Relaxed structures: ZrTi3O8

Biaxial strain was applied to ZrTi3O8 in the (001) plane. Positive strain is tensile. Indices refer to the conventional cell of the ordered crystal (Immm). On the tetragonal axes of the simpler crystal in which Ti and Zr aren't told apart, (001) is of the type {110}. The atoms and the rest of the lattice relaxed, so that the only stress is the imposed one.

ZrTi3O8 (Immm), unstable to distortion according to a learned potential, relaxed in r2SCAN (VASP):
{"group": "Immm", "cell": {"a": 6.084, "b": 6.568, "c": 6.636}, "sites": [["O", "4i", 0, 0, 0.1877], ["O", "4j", 0, 0.5, 0.308], ["O", "8n", 0.2344, 0.2999, 0], ["Ti", "2d", 0, 0.5, 0], ["Ti", "4e", 0.2493, 0, 0], ["Zr", "2c", 0, 0, 0.5]]}

ZrTi3O8 (Immm), unstable to distortion according to a learned potential, relaxed in revTPSS (VASP):
{"group": "Immm", "cell": {"a": 6.108, "b": 6.607, "c": 6.666}, "sites": [["O", "4i", 0, 0, 0.1884], ["O", "4j", 0, 0.5, 0.3072], ["O", "8n", 0.2352, 0.2998, 0], ["Ti", "2d", 0, 0.5, 0], ["Ti", "4e", 0.2497, 0, 0], ["Zr", "2c", 0, 0, 0.5]]}

ZrTi3O8 (Immm), -1% biaxial strain in the (001) plane, relaxed in r2SCAN (VASP):
{"group": "Immm", "cell": {"a": 6.024, "b": 6.503, "c": 6.658}, "sites": [["O", "4i", 0, 0, 0.1885], ["O", "4j", 0, 0.5, 0.3075], ["O", "8n", 0.234, 0.2994, 0], ["Ti", "2d", 0, 0.5, 0], ["Ti", "4e", 0.2495, 0, 0], ["Zr", "2c", 0, 0, 0.5]]}

ZrTi3O8 (Immm), -1% biaxial strain in the (001) plane, relaxed in PBEsol (VASP):
{"group": "Immm", "cell": {"a": 5.988, "b": 6.491, "c": 6.642}, "sites": [["O", "4i", 0, 0, 0.1887], ["O", "4j", 0, 0.5, 0.3073], ["O", "8n", 0.2337, 0.2992, 0], ["Ti", "2d", 0, 0.5, 0], ["Ti", "4e", 0.25, 0, 0], ["Zr", "2c", 0, 0, 0.5]]}

ZrTi3O8 (Immm), +1% biaxial strain in the (001) plane, relaxed in r2SCAN (VASP):
{"group": "Immm", "cell": {"a": 6.145, "b": 6.613, "c": 6.634}, "sites": [["O", "4g", 0, 0.1869, 0], ["O", "4h", 0, 0.3085, 0.5], ["O", "8m", 0.2347, 0, 0.3005], ["Ti", "2c", 0, 0, 0.5], ["Ti", "4e", 0.2492, 0, 0], ["Zr", "2d", 0, 0.5, 0]]}

ZrTi3O8 (Immm), +1% biaxial strain in the (001) plane, relaxed in PBEsol (VASP):
{"group": "Immm", "cell": {"a": 6.109, "b": 6.597, "c": 6.622}, "sites": [["O", "4g", 0, 0.187, 0], ["O", "4h", 0, 0.3084, 0.5], ["O", "8m", 0.2344, 0, 0.3003], ["Ti", "2c", 0, 0, 0.5], ["Ti", "4e", 0.2497, 0, 0], ["Zr", "2d", 0, 0.5, 0]]}

ZrTi3O8 (Immm), +2% biaxial strain in the (001) plane, relaxed in r2SCAN (VASP):
{"group": "Immm", "cell": {"a": 6.206, "b": 6.591, "c": 6.7}, "sites": [["O", "4g", 0, 0.1861, 0], ["O", "4h", 0, 0.3089, 0.5], ["O", "8m", 0.2351, 0, 0.3011], ["Ti", "2c", 0, 0, 0.5], ["Ti", "4e", 0.2491, 0, 0], ["Zr", "2d", 0, 0.5, 0]]}

ZrTi3O8 (Immm), +2% biaxial strain in the (001) plane, relaxed in PBEsol (VASP):
{"group": "Immm", "cell": {"a": 6.17, "b": 6.574, "c": 6.688}, "sites": [["O", "4g", 0, 0.1862, 0], ["O", "4h", 0, 0.3089, 0.5], ["O", "8m", 0.2348, 0, 0.301], ["Ti", "2c", 0, 0, 0.5], ["Ti", "4e", 0.2496, 0, 0], ["Zr", "2d", 0, 0.5, 0]]}

ZrTi3O8 (Immm), +2% biaxial strain in the (001) plane, relaxed in revTPSS (VASP):
{"group": "Immm", "cell": {"a": 6.23, "b": 6.621, "c": 6.739}, "sites": [["O", "4g", 0, 0.1868, 0], ["O", "4h", 0, 0.3083, 0.5], ["O", "8m", 0.2357, 0, 0.3009], ["Ti", "2c", 0, 0, 0.5], ["Ti", "4e", 0.2495, 0, 0], ["Zr", "2d", 0, 0.5, 0]]}

ZrTi3O8 (Immm), +2% biaxial strain in the (001) plane, other dimensions held, relaxed in r2SCAN (VASP):
{"group": "Immm", "cell": {"a": 6.206, "b": 6.636, "c": 6.7}, "sites": [["O", "4g", 0, 0.1863, 0], ["O", "4h", 0, 0.3094, 0.5], ["O", "8m", 0.235, 0, 0.3014], ["Ti", "2c", 0, 0, 0.5], ["Ti", "4e", 0.249, 0, 0], ["Zr", "2d", 0, 0.5, 0]]}

ZrTi3O8 (Immm), +2% biaxial strain in the (001) plane, other dimensions held, relaxed in PBEsol (VASP):
{"group": "Immm", "cell": {"a": 6.17, "b": 6.619, "c": 6.688}, "sites": [["O", "4g", 0, 0.1863, 0], ["O", "4h", 0, 0.3094, 0.5], ["O", "8m", 0.2346, 0, 0.3013], ["Ti", "2c", 0, 0, 0.5], ["Ti", "4e", 0.2495, 0, 0], ["Zr", "2d", 0, 0.5, 0]]}
